Relaxed structures: CaCdO2

One point defect at a time was put into CaCdO2: O vacancy (next to 4 Ca and 2 Cd); Cd-on-Ca antisite. The perfect cell has 32 atoms. Its lattice was held, and the atoms relaxed.

CaCdO2 (P4/mmm), relaxed in LDA (CP2K):
{"group": "P4/mmm", "cell": {"a": 3.318, "c": 4.691}, "sites": [["Ca", "1c", 0.5, 0.5, 0], ["Cd", "1b", 0, 0, 0.5], ["O", "1a", 0, 0, 0], ["O", "1d", 0.5, 0.5, 0.5]]}

A neutral O vacancy (next to 4 Ca and 2 Cd) in CaCdO2 (P4/mmm), 32-atom cell, relaxed in PBEsol (VASP):
{"group": "I4/mmm", "cell": {"a": 9.48, "c": 9.456}, "sites": [["Ca", "8i", 0, 0.2469, 0], ["Ca", "8j", 0, 0.2595, 0.5], ["Cd", "4d", 0, 0.5, 0.25], ["Cd", "4e", 0, 0, 0.2603], ["Cd", "8f", 0.25, 0.25, 0.25], ["O", "2a", 0, 0, 0], ["O", "4c", 0, 0.5, 0], ["O", "8h", 0.2491, 0.2491, 0.5], ["O", "16n", 0, 0.2514, 0.2512]]}

A neutral O vacancy (next to 4 Ca and 2 Cd) in CaCdO2 (P4/mmm), 32-atom cell, relaxed in LDA (CP2K):
{"group": "I4/mmm", "cell": {"a": 9.386, "c": 9.382}, "sites": [["Ca", "8i", 0, 0.2466, 0], ["Ca", "8j", 0, 0.2592, 0.5], ["Cd", "4d", 0, 0.5, 0.25], ["Cd", "4e", 0, 0, 0.2623], ["Cd", "8f", 0.25, 0.25, 0.25], ["O", "2a", 0, 0, 0], ["O", "4c", 0, 0.5, 0], ["O", "8h", 0.2491, 0.2491, 0.5], ["O", "16n", 0, 0.2514, 0.2513]]}

A neutral Cd-on-Ca antisite in CaCdO2 (P4/mmm), 32-atom cell, relaxed in PBEsol (VASP):
{"group": "I4/mmm", "cell": {"a": 9.48, "c": 9.456}, "sites": [["Ca", "2a", 0, 0, 0], ["Ca", "4c", 0, 0.5, 0], ["Ca", "8h", 0.2483, 0.2483, 0.5], ["Cd", "2b", 0, 0, 0.5], ["Cd", "16n", 0, 0.2499, 0.2496], ["O", "4d", 0, 0.5, 0.25], ["O", "4e", 0, 0, 0.2517], ["O", "8f", 0.25, 0.25, 0.25], ["O", "8i", 0, 0.2497, 0], ["O", "8j", 0, 0.2516, 0.5]]}

A neutral Cd-on-Ca antisite in CaCdO2 (P4/mmm), 32-atom cell, relaxed in LDA (CP2K):
{"group": "I4/mmm", "cell": {"a": 9.386, "c": 9.382}, "sites": [["Ca", "2a", 0, 0, 0], ["Ca", "4c", 0, 0.5, 0], ["Ca", "8h", 0.2483, 0.2483, 0.5], ["Cd", "2b", 0, 0, 0.5], ["Cd", "16n", 0, 0.2499, 0.2497], ["O", "4d", 0, 0.5, 0.25], ["O", "4e", 0, 0, 0.2518], ["O", "8f", 0.25, 0.25, 0.25], ["O", "8i", 0, 0.2497, 0], ["O", "8j", 0, 0.2519, 0.5]]}
